Relaxed structures: Cd2SnGeAs4

In Cd2SnGeAs4, every As atom was replaced by P, Sb or Bi. Each began in the structure of Cd2SnGeAs4, and the atoms and the lattice relaxed within its symmetry.

Cd2SnGeP4 (Ama2), relaxed in PBEsol (GPAW):
{"group": "Ama2", "cell": {"a": 8.192, "b": 8.159, "c": 11.419}, "sites": [["Cd", "4a", 0, 0, 0.5015], ["Cd", "4b", 0.25, 0.2567, 0.2522], ["Ge", "4a", 0, 0, 0.9955], ["P", "4b", 0.25, 0.494, 0.1189], ["P", "4b", 0.25, 0.4953, 0.6197], ["P", "8c", 0.0023, 0.2409, 0.8814], ["Sn", "4b", 0.25, 0.2283, 0.7492]]}

Cd2SnGeSb4 (Ama2), relaxed in PBEsol (GPAW):
{"group": "Ama2", "cell": {"a": 9.082, "b": 9.027, "c": 12.729}, "sites": [["Cd", "4a", 0, 0, 0.5026], ["Cd", "4b", 0.25, 0.2617, 0.2521], ["Ge", "4a", 0, 0, 0.9968], ["Sb", "4b", 0.25, 0.0027, 0.1227], ["Sb", "4b", 0.25, 0.4945, 0.1175], ["Sb", "8c", 0.0017, 0.2522, 0.3796], ["Sn", "4b", 0.25, 0.2355, 0.7491]]}

Cd2SnGeBi4 (Ama2), relaxed in PBEsol (GPAW):
{"group": "Ama2", "cell": {"a": 9.365, "b": 9.318, "c": 13.13}, "sites": [["Bi", "4b", 0.25, 0.0053, 0.1232], ["Bi", "4b", 0.25, 0.4941, 0.117], ["Bi", "8c", 0.0014, 0.2513, 0.3795], ["Cd", "4a", 0, 0, 0.5025], ["Cd", "4b", 0.25, 0.2636, 0.2532], ["Ge", "4a", 0, 0, 0.9972], ["Sn", "4b", 0.25, 0.2378, 0.7479]]}

Cd2SnGeP4 (Ama2), held on the lattice of Cd2SnGeAs4, relaxed in r2SCAN (VASP):
{"group": "Ama2", "cell": {"a": 8.559, "b": 8.534, "c": 11.935}, "sites": [["Cd", "4a", 0, 0, 0.5056], ["Cd", "4b", 0.25, 0.2653, 0.2528], ["Ge", "4a", 0, 0, 0.9911], ["P", "4b", 0.25, 0.0008, 0.6214], ["P", "4b", 0.25, 0.4941, 0.6168], ["P", "8c", 0.0056, 0.2379, 0.8814], ["Sn", "4b", 0.25, 0.2291, 0.7494]]}

Cd2SnGeP4 (Ama2), held on the lattice of Cd2SnGeAs4, relaxed in PBEsol (GPAW):
{"group": "Ama2", "cell": {"a": 8.516, "b": 8.461, "c": 11.869}, "sites": [["Cd", "4a", 0, 0, 0.5052], ["Cd", "4b", 0.25, 0.2643, 0.2527], ["Ge", "4a", 0, 0, 0.9925], ["P", "4b", 0.25, 0.4964, 0.6178], ["P", "4b", 0.25, 0.4989, 0.1204], ["P", "8c", 0.0035, 0.2407, 0.881], ["Sn", "4b", 0.25, 0.2304, 0.7494]]}
